Relaxed structures: BaCl2

A uniaxial stress strained BaCl2 along [11-20]. Positive strain is tensile. The atoms and the rest of the lattice relaxed, so that the only stress is the imposed one.

BaCl2 (P-62m), -0.5% uniaxial strain along [11-20], relaxed in PBEsol:
{"group": "Amm2", "cell": {"a": 4.589, "b": 13.846, "c": 7.938}, "sites": [["Ba", "2b", 0.5, 0, 0.9995], ["Ba", "4d", 0, 0.1667, 0.4994], ["Cl", "2a", 0, 0, 0.2559], ["Cl", "2b", 0.5, 0, 0.5892], ["Cl", "4d", 0, 0.1281, 0.8723], ["Cl", "4e", 0.5, 0.2052, 0.2059]]}

BaCl2 (P-62m), -1% uniaxial strain along [11-20], relaxed in PBEsol:
{"group": "Amm2", "cell": {"a": 4.596, "b": 13.874, "c": 7.898}, "sites": [["Ba", "2b", 0.5, 0, 0.999], ["Ba", "4d", 0, 0.1667, 0.4988], ["Cl", "2a", 0, 0, 0.2557], ["Cl", "2b", 0.5, 0, 0.5889], ["Cl", "4d", 0, 0.1282, 0.8728], ["Cl", "4e", 0.5, 0.2051, 0.2065]]}

BaCl2 (P-62m), -1.5% uniaxial strain along [11-20], relaxed in PBEsol:
{"group": "Amm2", "cell": {"a": 4.603, "b": 13.904, "c": 7.858}, "sites": [["Ba", "2b", 0.5, 0, 0.9986], ["Ba", "4d", 0, 0.1667, 0.4982], ["Cl", "2a", 0, 0, 0.2554], ["Cl", "2b", 0.5, 0, 0.5886], ["Cl", "4d", 0, 0.1282, 0.8733], ["Cl", "4e", 0.5, 0.2049, 0.2072]]}

BaCl2 (P-62m), -1.5% uniaxial strain along [11-20], other dimensions held, relaxed in PBEsol:
{"group": "Amm2", "cell": {"a": 4.582, "b": 13.818, "c": 7.858}, "sites": [["Ba", "2b", 0.5, 0, 0.999], ["Ba", "4d", 0, 0.1667, 0.4988], ["Cl", "2a", 0, 0, 0.2554], ["Cl", "2b", 0.5, 0, 0.5886], ["Cl", "4d", 0, 0.128, 0.8731], ["Cl", "4e", 0.5, 0.2052, 0.2066]]}
